Relaxed structures: ZrAsSe

In ZrAsSe, a fraction x of the As atoms was replaced by Bi. Every composition used one cell of 12 atoms with 4 of these sites, and the atoms and the lattice relaxed.

ZrAsSe (C2/m), relaxed in r2SCAN (our DFT code):
{"group": "C2/m", "cell": {"a": 6.402, "b": 12.846, "c": 3.689, "beta": 125.19}, "sites": [["As", "4i", 0.2381, 0, 0.2376], ["Se", "4h", 0, 0.2107, 0.5], ["Zr", "4g", 0, 0.3682, 0]]}

ZrAsSe (C2/m), relaxed in PBEsol (our DFT code):
{"group": "C2/m", "cell": {"a": 6.338, "b": 12.667, "c": 3.617, "beta": 124.79}, "sites": [["As", "4i", 0.2385, 0, 0.2393], ["Se", "4h", 0, 0.2077, 0.5], ["Zr", "4g", 0, 0.3682, 0]]}

ZrAsSe (C2/m), relaxed in LDA (CP2K):
{"group": "C2/m", "cell": {"a": 6.304, "b": 12.57, "c": 3.599, "beta": 124.81}, "sites": [["As", "4i", 0.2393, 0, 0.2398], ["Se", "4h", 0, 0.2075, 0.5], ["Zr", "4g", 0, 0.3682, 0]]}

Zr4BiAs3Se4 (Cm), relaxed in PBEsol (our DFT code):
{"group": "Cm", "cell": {"a": 6.481, "b": 12.765, "c": 6.484, "beta": 111.07}, "sites": [["As", "2a", 0.1168, 0.5, 0.3822], ["As", "2a", 0.3634, 0.5, 0.1375], ["As", "2a", 0.3801, 0, 0.6213], ["Bi", "2a", 0.1082, 0, 0.8907], ["Se", "4b", 0.2541, 0.2917, 0.7453], ["Se", "4b", 0.2545, 0.2067, 0.2464], ["Zr", "4b", 0.0079, 0.3646, 0], ["Zr", "4b", 0.4992, 0.3648, 0.4926]]}

Zr2BiAsSe2 (Cm), relaxed in r2SCAN (our DFT code):
{"group": "Cm", "cell": {"a": 6.692, "b": 13.091, "c": 3.757, "beta": 124.14}, "sites": [["As", "2a", 0.2745, 0, 0.2757], ["Bi", "2a", 0.2865, 0.5, 0.7853], ["Se", "4b", 0.4834, 0.2893, 0.4835], ["Zr", "4b", 0.4861, 0.1378, 0.986]]}

Zr2BiAsSe2 (Cm), relaxed in PBEsol (our DFT code):
{"group": "Cm", "cell": {"a": 6.621, "b": 12.911, "c": 3.695, "beta": 123.9}, "sites": [["As", "2a", 0.2747, 0, 0.2757], ["Bi", "2a", 0.2872, 0.5, 0.7861], ["Se", "4b", 0.4838, 0.2921, 0.4839], ["Zr", "4b", 0.4852, 0.1379, 0.9852]]}

Zr2BiAsSe2 (Cm), relaxed in LDA (CP2K):
{"group": "Cm", "cell": {"a": 6.58, "b": 12.829, "c": 3.682, "beta": 124.01}, "sites": [["As", "2a", 0.2273, 0.5, 0.7262], ["Bi", "2a", 0.2146, 0, 0.2157], ["Se", "4b", 0.0148, 0.2085, 0.5147], ["Zr", "4b", 0.0143, 0.3624, 0.0143]]}

Zr4Bi3AsSe4 (Cm), relaxed in PBEsol (our DFT code):
{"group": "Cm", "cell": {"a": 6.786, "b": 12.959, "c": 6.793, "beta": 112.76}, "sites": [["As", "2a", 0.3673, 0.5, 0.1353], ["Bi", "2a", 0.1052, 0, 0.8907], ["Bi", "2a", 0.1208, 0.5, 0.3777], ["Bi", "2a", 0.3738, 0, 0.628], ["Se", "4b", 0.2543, 0.2062, 0.2447], ["Se", "4b", 0.2549, 0.2914, 0.7463], ["Zr", "4b", 0.009, 0.3581, 0.0012], ["Zr", "4b", 0.4983, 0.3579, 0.492]]}

ZrBiSe (C2/m), relaxed in r2SCAN (our DFT code):
{"group": "C2/m", "cell": {"a": 7.028, "b": 13.263, "c": 3.862, "beta": 123.28}, "sites": [["Bi", "4i", 0.2465, 0, 0.25], ["Se", "4h", 0, 0.211, 0.5], ["Zr", "4g", 0, 0.3551, 0]]}

ZrBiSe (C2/m), relaxed in PBEsol (our DFT code):
{"group": "C2/m", "cell": {"a": 6.946, "b": 13.05, "c": 3.797, "beta": 123.04}, "sites": [["Bi", "4i", 0.2457, 0, 0.2487], ["Se", "4h", 0, 0.2074, 0.5], ["Zr", "4g", 0, 0.3546, 0]]}

ZrBiSe (C2/m), relaxed in LDA (CP2K):
{"group": "C2/m", "cell": {"a": 6.894, "b": 12.978, "c": 3.783, "beta": 123.2}, "sites": [["Bi", "4i", 0.2454, 0, 0.2485], ["Se", "4h", 0, 0.2085, 0.5], ["Zr", "4g", 0, 0.3552, 0]]}
